Relaxed structures: Al5NAs4

One point defect at a time was put into Al5NAs4: As-on-Al antisite (site 2 of 5); Al vacancy (site 5 of 5). The perfect cell has 50 atoms. Its lattice was held, and the atoms relaxed.

A neutral As-on-Al antisite (site 2 of 5) in Al5NAs4 (Cm), 50-atom cell, relaxed in r2SCAN:
50
Lattice="4.695 0 -8.1299 -7.99 0 -8.002 6.3425 9.5998 -0.0639" pbc="T T T"
As 1.886 5.761 -13.952
As 1.886 9.599 -13.952
Al 2.335 3.824 -12.558
Al -4.007 1.936 -12.494
Al 2.333 7.68 -12.54
As -1.518 1.918 -12.427
As -1.52 5.756 -12.425
As 4.812 7.68 -12.279
Al -0.605 0.04 -11.186
Al -0.603 3.84 -11.243
Al -0.62 7.68 -11.245
N 1.292 3.812 -10.963
N 1.272 7.68 -10.957
N 1.285 0.025 -10.925
Al 1.683 5.757 -10.16
Al -4.66 0.003 -10.096
Al 1.695 1.945 -10.121
As 4.057 1.925 -9.474
As -2.312 0.02 -9.377
As -2.286 3.835 -9.41
As 4.031 5.74 -9.441
Al 10.877 9.597 -8.172
Al 4.572 3.828 -8.084
Al 4.552 7.68 -8.109
Al -1.77 1.932 -8.02
As 6.988 3.844 -7.97
As 0.603 5.691 -7.993
Al -1.808 5.763 -8.045
As 6.968 7.68 -7.966
As -5.74 0.069 -7.929
As 0.645 1.916 -7.906
Al 7.534 5.764 -6.604
Al 7.534 9.596 -6.604
Al -5.153 1.923 -6.48
Al 1.189 3.837 -6.544
As 1.147 7.68 -6.512
As 3.521 3.848 -5.894
As 3.576 7.68 -5.85
As -2.822 1.912 -5.83
Al 3.974 5.736 -4.451
Al -2.368 0.023 -4.387
As 0.128 0.004 -4.359
As 0.13 3.842 -4.361
Al 1.045 1.92 -3.178
Al 1.042 5.72 -3.12
N 2.939 1.948 -2.897
N 2.932 5.734 -2.859
Al 3.342 3.815 -2.055
Al 3.317 7.68 -2.045
As 5.682 7.68 -1.412

A neutral As-on-Al antisite (site 2 of 5) in Al5NAs4 (Cm), 50-atom cell, relaxed in PBEsol:
50
Lattice="4.7173 0 -8.1095 -7.9629 0 -7.9443 6.3401 9.6054 -0.0826" pbc="T T T"
As 1.926 5.76 -13.881
As -4.414 0.003 -13.798
Al 2.381 3.822 -12.489
Al 2.37 7.684 -12.478
Al -3.96 1.941 -12.406
As -1.476 1.927 -12.364
As -1.482 5.761 -12.366
As 4.855 7.684 -12.254
Al -0.556 3.849 -11.181
Al -0.579 7.684 -11.187
Al -0.561 0.045 -11.13
N 1.324 0.022 -10.869
N 1.334 3.817 -10.899
N 1.308 7.684 -10.899
N -5.006 1.947 -10.817
Al 1.695 5.764 -10.153
Al -4.645 -0.001 -10.07
Al 1.717 1.941 -10.109
As 4.081 1.92 -9.454
As -2.259 3.843 -9.371
As 4.045 5.747 -9.431
As -2.295 0.017 -9.348
Al 10.884 9.595 -8.163
Al 4.587 3.831 -8.067
Al 4.574 7.684 -8.096
Al -1.753 1.932 -7.984
As 7.008 3.844 -7.976
As 0.625 5.713 -7.963
Al -1.796 5.773 -7.998
As 6.994 7.684 -7.97
As -5.715 0.05 -7.88
As 0.668 1.92 -7.893
Al 7.548 5.765 -6.605
Al 7.548 9.604 -6.605
Al 1.205 3.84 -6.523
As 1.173 7.684 -6.49
Al -5.135 1.923 -6.441
As 3.54 3.85 -5.87
As -2.8 1.913 -5.788
As 3.596 7.684 -5.833
Al 3.992 5.739 -4.427
Al -2.348 0.024 -4.345
As 0.141 0.002 -4.339
As 0.147 3.837 -4.337
Al 1.067 1.914 -3.154
Al 1.061 5.718 -3.103
N 2.946 5.741 -2.842
Al 3.34 3.822 -2.082
Al 3.305 7.684 -2.079
As 5.672 7.684 -1.437
